Computed properties of Nb2Ti2Se5Te3 (Pm)

Nb2Ti2Se5Te3 was built from Nb2Mo2Se5Te3 (Pm; itself made from MoSe2 by substitution) by replacing Mo by Ti.

Method
VASP relaxed the cell in r2SCAN+D3(BJ), with PBE PAW potentials (Ti_sv, Se, Nb_sv, Te), a 450 eV cutoff, Gaussian smearing of 0.1 eV. A copy was also relaxed with PBE+D3(BJ) (GPAW).

Computing times, on virtual CPUs of a shared server
Method | k-points | One run
r2SCAN+D3(BJ) (VASP) | 5×9×2 | not given
r2SCAN+D3(BJ) (GPAW) | 5×9×2 | 4.7 min on 8 CPUs
PBE+D3(BJ) (GPAW) | 5×9×2 | 1.9 min on 6 CPUs
r2SCAN (VASP) | 5×9×2 | not given
One run is the wall time to compute the 12-atom cell from scratch, at fixed geometry with those k-points, plus any analysis of its bands, orbitals and charges, which differs between methods.

The density of states is a broadened average over interpolated bands, and can be 20% or more from the value at the Fermi level itself.

Structure
The crystal is monoclinic, Pm (No. 6), with a = 6.169 Å, b = 3.565 Å, c = 13.203 Å, β = 90.2°. Its sites are Se 1a (0.168, 0, 0.8637), 1b (0.335, 1/2, 0.3819), 1a (0.171, 0, 0.6106), 1a (0.833, 0, 0.3819), 1b (0.662, 1/2, 0.6204); Nb 1b (0.317, 1/2, 0.7372), 1a (0.849, 0, 0.7349); Ti 1a (0.167, 0, 0.2703), 1b (0.667, 1/2, 0.2694); Te 1b (0.331, 1/2, 0.1268), 1b (0.666, 1/2, 0.8759), 1a (0.834, 0, 0.1269).

Properties
Property | r2SCAN+D3(BJ) | PBE+D3(BJ)
Formation energy (eV/atom) | −0.905 | −0.771
Volume per atom (Å³) | 24.20 | 22.82
Density of states within 0.4 eV of E_F (states/eV per atom) | 0.50 | 0.68

It has no band gap in r2SCAN+D3(BJ).